Relaxed structures: Pb4SeS3

Biaxial strain was applied to Pb4SeS3 in the (001) plane. Positive strain is tensile. The atoms and the rest of the lattice relaxed, so that the only stress is the imposed one.

Pb4SeS3 (Pm-3m), -1.2% biaxial strain in the (001) plane, relaxed in PBE (Quantum ESPRESSO):
{"group": "P4/mmm", "cell": {"a": 5.992, "c": 6.08}, "sites": [["Pb", "1a", 0, 0, 0], ["Pb", "1c", 0.5, 0.5, 0], ["Pb", "2e", 0, 0.5, 0.5], ["S", "1b", 0, 0, 0.5], ["S", "2f", 0, 0.5, 0], ["Se", "1d", 0.5, 0.5, 0.5]]}

Pb4SeS3 (Pm-3m), +1.2% biaxial strain in the (001) plane, relaxed in PBE (Quantum ESPRESSO):
{"group": "P4/mmm", "cell": {"a": 6.137, "c": 6.049}, "sites": [["Pb", "1a", 0, 0, 0], ["Pb", "1c", 0.5, 0.5, 0], ["Pb", "2e", 0, 0.5, 0.5], ["S", "1b", 0, 0, 0.5], ["S", "2f", 0, 0.5, 0], ["Se", "1d", 0.5, 0.5, 0.5]]}

Pb4SeS3 (Pm-3m), +2.4% biaxial strain in the (001) plane, relaxed in PBE (Quantum ESPRESSO):
{"group": "P4/mmm", "cell": {"a": 6.21, "c": 6.033}, "sites": [["Pb", "1a", 0, 0, 0], ["Pb", "1c", 0.5, 0.5, 0], ["Pb", "2e", 0, 0.5, 0.5], ["S", "1b", 0, 0, 0.5], ["S", "2f", 0, 0.5, 0], ["Se", "1d", 0.5, 0.5, 0.5]]}

Pb4SeS3 (Pm-3m), +2.4% biaxial strain in the (001) plane, other dimensions held, relaxed in PBE (Quantum ESPRESSO):
{"group": "P4/mmm", "cell": {"a": 6.21, "c": 6.065}, "sites": [["Pb", "1a", 0, 0, 0], ["Pb", "1c", 0.5, 0.5, 0], ["Pb", "2e", 0, 0.5, 0.5], ["S", "1b", 0, 0, 0.5], ["S", "2f", 0, 0.5, 0], ["Se", "1d", 0.5, 0.5, 0.5]]}
